Crystal record: RbLaSn2S6 (P4/mmm)

RbLaSn2S6 was modelled from RbLaTi2S6 (P4/mmm; itself made from BaTiO3 by substitution) by replacing Ti by Sn.

How was it computed?
We optimised the atoms and lattice with plane-wave PBEsol in GPAW, keeping the symmetry. For comparison we relaxed it with the machine-learned potential SevenNet-l3i5.

Computing times, on virtual CPUs of a shared server
Method | k-points | One run
PBEsol (GPAW) | 7×7×4 | 4.4 min on 2 CPUs
SevenNet-l3i5 | n/a | under 1 s on 1 CPU
One run is the wall time to compute the 10-atom cell from scratch, at fixed geometry with those k-points, plus any analysis of its bands, orbitals and charges, which differs between methods.

A machine-learned potential finds that this structure, once disturbed, distorts and gains at least 49 meV per atom. The density of states is a broadened average over interpolated bands, and can be 20% or more from the value at the Fermi level itself. The formation energy's elemental references include the S8 molecule.

What does the calculation predict?
Formation energy (eV/atom): PBEsol gives −0.922, SevenNet-l3i5 gives −0.867
Volume per atom (Å³): PBEsol gives 24.55, SevenNet-l3i5 gives 25.53
Bulk modulus (GPa): SevenNet-l3i5 gives 55
Density of states at E_F (states/eV per atom): PBEsol gives 0.18

It has no band gap in PBEsol, and the states at the Fermi level are mainly S p.

What is known of its stability?
At 0 K, SevenNet-l3i5 finds it unstable, with imaginary vibration at the zone centre (down to 38i cm⁻¹).

Where are the atoms?
data_RbLaSn2S6
_symmetry_space_group_name_H-M 'P4/mmm'
_symmetry_Int_Tables_number 123
_cell_length_a 4.908
_cell_length_b 4.908
_cell_length_c 10.191
_cell_angle_alpha 90
_cell_angle_beta 90
_cell_angle_gamma 90
loop_
_atom_site_label
_atom_site_fract_x
_atom_site_fract_y
_atom_site_fract_z
S1 0 0 0
S2 0 0.5 0.1877
S3 0 0 0.5
Sn1 0 0 0.2561
Rb1 0.5 0.5 0.5
La1 0.5 0.5 0